Sc2Hf3Zr3N8 (Fmmm)

This crystal was modelled from ScZr3N4 (Pm-3m) by replacing 50% of the Zr by Hf in an ordered pattern.

r2SCAN: meta-GGA DFT (VASP), gave the structure
HSE06: hybrid DFT (VASP), at the r2SCAN geometry
PET-OMat-S: machine-learned potential, relaxed for itself
N12: plane-wave DFT (VASP), relaxed for itself

Computing times, on virtual CPUs of a shared Intel Xeon server
Method | k-points | One run
r2SCAN (VASP) | 6×6×6 | not given
r2SCAN (GPAW) | 6×6×6 | 25 min on 8 CPUs
N12 (VASP) | 6×6×6 | not given
LAK (VASP) | 6×6×6 | not given
HSE06 (VASP) | 6×6×6 | not given
PET-OMat-S | n/a | under 1 s on 1 CPU
One run is the wall time to compute the 16-atom cell from scratch, at fixed geometry with those k-points, plus any analysis of its bands, orbitals and charges, which differs between methods. HSE06 (VASP) takes its exact exchange from every second k-point along each axis.

HSE06 tends to make a metal's bands too wide and its moments too large, so a GGA is often nearer to measurement. N12 is a nonseparable gradient functional of the Minnesota family, fitted to molecules and solids. The density of states is a broadened average over interpolated bands, and can be 20% or more from the value at the Fermi level itself.

Method | Formation energy (eV/atom) | Volume per atom (Å³) | Bulk modulus (GPa) | Density of states within 0.4 eV of E_F (states/eV per atom)
r2SCAN | −2.083 | 11.67 | n/a | 0.28
HSE06 | n/a | n/a | n/a | 0.24
PET-OMat-S | −1.893 | 11.78 | 236 | n/a
N12 | −1.744 | 11.30 | n/a | 0.29

It has no band gap in r2SCAN, and the states at the Fermi level are mainly Zr d and Hf d. It has none in HSE06 either.

At 0 K, PET-OMat-S finds no imaginary vibration at the zone centre.

data_Sc2Hf3Zr3N8
_symmetry_space_group_name_H-M 'Fmmm'
_symmetry_Int_Tables_number 69
_cell_length_a 9.072
_cell_length_b 9.074
_cell_length_c 9.075
_cell_angle_alpha 90
_cell_angle_beta 90
_cell_angle_gamma 90
loop_
_atom_site_label
_atom_site_fract_x
_atom_site_fract_y
_atom_site_fract_z
N1 0 0.2546 0
N2 0.254 0 0
N3 0.25 0.25 0.25
N4 0 0 0.2537
Sc1 0.25 0 0.25
Hf1 0 0.25 0.25
Hf2 0 0 0.5
Zr1 0 0 0
Zr2 0.25 0.25 0